Relaxed structures: FeTaSe4

Sheets with different numbers of (100) layers were taken from layered FeTaSe4, stacked as in the bulk. Indices refer to the conventional cell of the ordered crystal (Cm). On the hexagonal axes of the simpler crystal in which Fe and Ta aren't told apart, (100) is of the type {0001}. Each sheet stands free in vacuum, and its atoms and in-plane lattice relaxed.

A sheet of FeTaSe4 (Cm), 1 layer, relaxed in PBE+D3(BJ):
6
Lattice="3.3849 0 0 0 5.5891 0 0 0 16.3503" pbc="T T F"
Se 1.692 1.017 6.477
Se 0 3.62 6.659
Ta 0 0.079 8.165
Fe 1.692 2.756 8.165
Se 0 3.62 9.672
Se 1.692 1.017 9.854

A sheet of FeTaSe4 (Cm), 2 layers, relaxed in PBE+D3(BJ) (doubtful):
12
Lattice="3.3835 0 0 0 5.5922 0 0 0 22.604" pbc="T T F"
Se 1.692 1.037 6.468
Se 0 3.636 6.654
Ta 0 0.094 8.156
Fe 1.692 2.772 8.159
Se 0 3.643 9.664
Se 1.692 1.019 9.842
Se 0 1.93 12.76
Se 1.692 4.543 12.902
Ta 1.692 0.988 14.432
Fe 0 3.681 14.425
Se 1.692 4.536 15.93
Se 0 1.94 16.116

A sheet of FeTaSe4 (Cm), 4 layers, relaxed in PBE+D3(BJ) (doubtful):
24
Lattice="3.3831 0 0 0 5.5947 0 0 0 35.1113" pbc="T T F"
Se 1.692 1.048 6.481
Se 0 3.649 6.666
Ta 0 0.105 8.168
Fe 1.692 2.784 8.17
Se 0 3.656 9.675
Se 1.692 1.03 9.853
Se 0 1.953 12.757
Se 1.692 4.562 12.901
Ta 1.692 1.007 14.426
Fe 0 3.701 14.422
Se 1.692 4.562 15.924
Se 0 1.945 16.107
Se 1.692 2.873 19.003
Se 0 5.483 19.145
Ta 0 1.927 20.672
Fe 1.692 4.621 20.667
Se 0 5.482 22.17
Se 1.692 2.866 22.352
Se 0 3.788 25.257
Se 1.692 0.808 25.397
Ta 1.692 2.845 26.928
Fe 0 5.54 26.921
Se 1.692 0.8 28.426
Se 0 3.799 28.612
